Orthorhombic Fe5CoAl6 from first principles

The starting structure is a calculated one from the Alexandria database (agm006116423). Under r2SCAN, the cell relaxed in another spin state than its last run found. The relaxed state has a net moment of 2.8 μB per cell, against 5.5, and lies 0.136 eV per cell higher. The last r2SCAN run on this cell left a force of 0.47 eV/Å and a stress of 4.4 GPa, so it isn't at rest in the electronic state that this run found. That state may be a false one, with values that are far off.

Our DFT code relaxed the cell in r2SCAN, with our DFT code's soft PAW datasets, plane waves to 500 eV, Gaussian smearing of 0.1 eV. A copy was also relaxed with PBEsol (our DFT code) and the machine-learned potential PET-OMat-S.

Computing times, on virtual CPUs of a shared AMD EPYC server
Method | k-points | One run
r2SCAN (our DFT code) | 9×9×6 | 2.1 min on 2 CPUs
r2SCAN (VASP) | 9×9×6 | not given
PBEsol (our DFT code) | 9×9×6 | 1.7 min on 1 CPU
r2SCAN+rVV10 (our DFT code) | 9×9×6 | 76 s on 2 CPUs
MS-PBEl (VASP) | 9×9×6 | not given
PET-OMat-S | n/a | under 1 s on 1 CPU
PBEsol+DMFT (w2dynamics) | 10×6×10 | not given
One run is the wall time to compute the 12-atom cell from scratch, at fixed geometry with those k-points, plus any analysis of its bands, orbitals and charges, which differs between methods. DMFT's k-points and times are for primitive cells, which can have fewer atoms, and one run covers its bands and all the iterations of its loop.

r2SCAN tends to overstate a metal's moments. Bulk Fe5CoAl6 was computed with parallel spins. At its relaxed geometry under PBEsol, one antiparallel start ends within 15 meV per magnetic atom, so the true order is left open. That test may not hold for r2SCAN, which finds much larger moments.

The crystal is orthorhombic (Cmmm). Its primitive cell in POSCAR format:
Fe5CoAl6
1.0
2.0234 -6.0194 0
2.0234 6.0194 0
0 0 5.8514
Al Fe Co
6 5 1
Direct
0.5 0.5 0.257
0.5 0.5 0.743
0.8358 0.1642 0.2694
0.1642 0.8358 0.7306
0.1642 0.8358 0.2694
0.8358 0.1642 0.7306
0 0 0
0.678 0.322 0
0.322 0.678 0
0.6654 0.3346 0.5
0.3346 0.6654 0.5
0 0 0.5

Property | Method and value
Formation energy (eV/atom) | r2SCAN gives −0.231, PBEsol gives −0.399, PET-OMat-S gives −0.375
Spin moment per atom (μB) | r2SCAN gives 0.46, PBEsol gives 0.26
Volume per atom (Å³) | r2SCAN gives 11.88, PBEsol gives 11.46, PET-OMat-S gives 11.84
Bulk modulus (GPa) | PET-OMat-S gives 168

It has no band gap in r2SCAN, and the states at the Fermi level are mainly Fe d. The hybrid HSEsol in our DFT code has no result, as its electronic state failed the program's own checks. The hybrid HSE06 in our DFT code has no result, as its electronic state failed the program's own checks. Dynamical mean-field theory (PBEsol+DMFT in w2dynamics; U = 7.3 eV and J = 0.88 eV on Co d; U = 6.6 eV and J = 0.82 eV on Fe d) describes the paramagnet at 600 K. Such results depend on U and J. The paramagnet is a metal whose quasiparticles are damped, so its mass enhancement is rough. It has a mass enhancement of 2.1 and unscreened d moments of up to 1.1 μB.

At 0 K, PET-OMat-S finds no imaginary vibration at the zone centre.